Relaxed structures: FeIr6Ga5

In FeIr6Ga5, one Ga atom in 10 (site 3 of 3) was replaced by Al, Si or Ge. All runs used one cell of 24 atoms, in which the atoms and the lattice relaxed.

FeIr6Ga5 (C2/m), spin-polarized, relaxed in r2SCAN:
{"group": "C2/m", "cell": {"a": 7.388, "b": 12.83, "c": 4.273, "beta": 125.3}, "sites": [["Fe", "2a", 0, 0, 0], ["Ga", "2d", 0, 0.5, 0.5], ["Ga", "4g", 0, 0.3327, 0], ["Ga", "4h", 0, 0.1634, 0.5], ["Ir", "4i", 0.2478, 0.5, 0.2477], ["Ir", "8j", 0.2486, 0.3324, 0.7486]]}

FeIr6Ga5 (C2/m), spin-polarized, relaxed in PBEsol:
{"group": "C2/m", "cell": {"a": 7.366, "b": 12.788, "c": 4.257, "beta": 125.29}, "sites": [["Fe", "2a", 0, 0, 0], ["Ga", "2d", 0, 0.5, 0.5], ["Ga", "4g", 0, 0.3328, 0], ["Ga", "4h", 0, 0.1633, 0.5], ["Ir", "4i", 0.2483, 0.5, 0.2482], ["Ir", "8j", 0.2491, 0.3327, 0.7491]]}

Al substituting for Ga (site 3 of 3) in FeIr6Ga5 (C2/m), 1 in 10, spin-polarized, relaxed in r2SCAN:
24
Lattice="4.2717 6.0229 0 -4.2684 6.0206 0 -2.1358 -3.0115 6.4117" pbc="T T T"
Ga 0.001 3.011 0.001
Ir -2.134 4.495 0.001
Ir 2.135 4.513 0.008
Fe -4.269 6.017 0.004
Fe 0.002 6.025 0.004
Ir -2.133 7.547 0.001
Ir 2.138 7.531 0.008
Ir -0.006 1.51 2.146
Ga -2.134 2.996 2.145
Ga 2.136 3.025 2.145
Ir -4.275 4.509 2.146
Ir 0.007 4.512 2.146
Ga -2.133 6.021 2.093
Al 2.137 6.022 2.111
Ir 0.008 7.534 2.146
Ga -0.006 -0.001 4.258
Ir -2.133 1.495 4.263
Ga -4.269 3.01 4.319
Ga 0.001 3.011 4.315
Ir -2.132 4.524 4.258
Ir 2.135 4.527 4.263
Ga 0.007 6.022 4.258
Ir -2.134 7.519 4.258
Ga -2.133 6.021 6.407

Al substituting for Ga (site 3 of 3) in FeIr6Ga5 (C2/m), 1 in 10, spin-polarized, relaxed in PBEsol:
24
Lattice="4.2566 6.0048 0 -4.2536 6.0027 0 -2.1283 -3.0024 6.3926" pbc="T T T"
Ga 0.001 3.002 0
Ir -2.127 4.486 0.002
Ir 2.127 4.503 0.006
Fe -4.254 5.999 0.006
Fe 0.002 6.008 0.006
Ir -2.126 7.52 0.002
Ir 2.131 7.506 0.006
Ir -0.005 1.503 2.136
Ga -2.127 2.988 2.138
Ga 2.128 3.016 2.138
Ir -4.259 4.498 2.137
Ir 0.006 4.501 2.136
Ga -2.126 6.003 2.086
Al 2.129 6.004 2.1
Ir 0.006 7.509 2.137
Ga -0.006 -0.001 4.247
Ir -2.125 4.507 4.249
Ga 0.007 6.005 4.247
Ir -2.127 7.499 4.249
Ir -2.126 1.494 4.254
Ga -4.254 3.001 4.309
Ga 0.001 3.002 4.304
Ir 2.127 4.51 4.254
Ga -2.126 6.003 6.388

Si substituting for Ga (site 3 of 3) in FeIr6Ga5 (C2/m), 1 in 10, spin-polarized, relaxed in r2SCAN:
24
Lattice="4.2876 5.9785 0 -4.2836 5.9758 0 -2.1438 -2.9893 6.4248" pbc="T T T"
Ga 0.003 8.966 0.007
Ir 2.142 4.515 0.075
Ir 2.148 7.44 0.075
Ga -2.141 3.031 2.146
Ga -2.141 5.976 2.087
Si 2.145 5.978 2.122
Ga -2.141 8.922 2.146
Ir -0.058 1.471 2.153
Ir -4.351 4.508 2.153
Ir 0.06 4.506 2.153
Ir 0.069 7.445 2.153
Ir -2.135 1.457 4.229
Ir -2.136 4.486 4.246
Ir 2.137 4.52 4.229
Ir -2.146 7.467 4.246
Ga -4.285 2.987 4.311
Ga 0.001 2.989 4.336
Ga -4.265 5.987 4.306
Ga -0.017 5.966 4.306
Ga -2.143 -0.001 6.422
Ir -4.285 1.466 6.421
Fe -2.161 2.984 6.39
Ir -4.285 4.509 6.421
Fe -2.121 8.969 6.39

Si substituting for Ga (site 3 of 3) in FeIr6Ga5 (C2/m), 1 in 10, spin-polarized, relaxed in PBEsol:
24
Lattice="4.2686 5.9669 0 -4.2638 5.9635 0 -2.1343 -2.9835 6.4052" pbc="T T T"
Ga 0.004 8.948 0.007
Ir 2.134 4.513 0.074
Ir 2.137 7.419 0.074
Ir -0.057 1.465 2.141
Ga -2.131 3.024 2.139
Ir -4.326 4.502 2.142
Ir 0.059 4.501 2.141
Ga -2.131 5.964 2.08
Si 2.135 5.966 2.114
Ir 0.064 7.427 2.142
Ga -2.13 8.905 2.139
Ir -2.125 1.459 4.223
Ir -2.125 4.474 4.24
Ir 2.128 4.506 4.223
Ir -2.136 7.455 4.24
Ga -4.265 2.981 4.298
Ga 0.001 2.983 4.325
Ga -4.246 5.975 4.292
Ga -0.015 5.954 4.292
Ga -2.133 -0.001 6.404
Ir -4.266 1.468 6.399
Fe -6.375 2.985 6.37
Fe -2.155 2.977 6.37
Ir -4.264 4.494 6.399

Ge substituting for Ga (site 3 of 3) in FeIr6Ga5 (C2/m), 1 in 10, spin-polarized, relaxed in r2SCAN:
24
Lattice="4.291 6.0164 0 -4.2857 6.0127 0 -2.1455 -3.0082 6.428" pbc="T T T"
Ir 2.146 4.516 0.031
Ir 2.148 7.515 0.031
Ga 0.004 9.022 0.005
Ga -2.142 3.04 2.15
Ga -2.142 6.014 2.095
Ge 2.147 6.016 2.11
Ga -2.141 8.988 2.15
Ir -0.02 1.499 2.154
Ir -4.308 4.514 2.155
Ir 0.022 4.515 2.154
Ir 0.025 7.514 2.155
Ir -2.14 1.482 4.254
Ga -4.287 3.005 4.32
Ga 0.001 3.007 4.331
Ir -2.139 4.517 4.266
Ir 2.143 4.533 4.254
Ga -4.267 6.017 4.302
Ga -0.016 6.01 4.302
Ir -2.144 7.511 4.266
Ga -2.144 -0.001 6.426
Ir -4.288 1.485 6.426
Fe -6.416 3.009 6.4
Fe -2.158 3.002 6.4
Ir -4.286 4.526 6.426

Ge substituting for Ga (site 3 of 3) in FeIr6Ga5 (C2/m), 1 in 10, spin-polarized, relaxed in PBEsol:
24
Lattice="4.2706 6.0054 0 -4.2665 6.0025 0 -2.1353 -3.0027 6.4079" pbc="T T T"
Ga 0.001 3.002 0.001
Ir 2.136 4.516 0.029
Ir 2.136 7.493 0.029
Ga 0.003 9.006 0.005
Ir -0.016 1.493 2.142
Ga -2.132 3.028 2.143
Ir -4.283 4.508 2.144
Ir 0.018 4.511 2.142
Ga -2.132 6.003 2.088
Ge 2.136 6.005 2.101
Ir 0.019 7.499 2.144
Ga -2.132 8.979 2.143
Ir -2.13 1.485 4.252
Ga -4.268 3.001 4.31
Ga 0.001 3.002 4.317
Ir -2.13 4.506 4.258
Ir 2.132 4.519 4.252
Ga -4.25 6.007 4.286
Ga -0.014 5.999 4.286
Ir -2.134 7.501 4.258
Ir -4.269 1.484 6.407
Fe -6.378 3.003 6.378
Fe -2.158 2.998 6.378
Ir -4.266 4.517 6.407
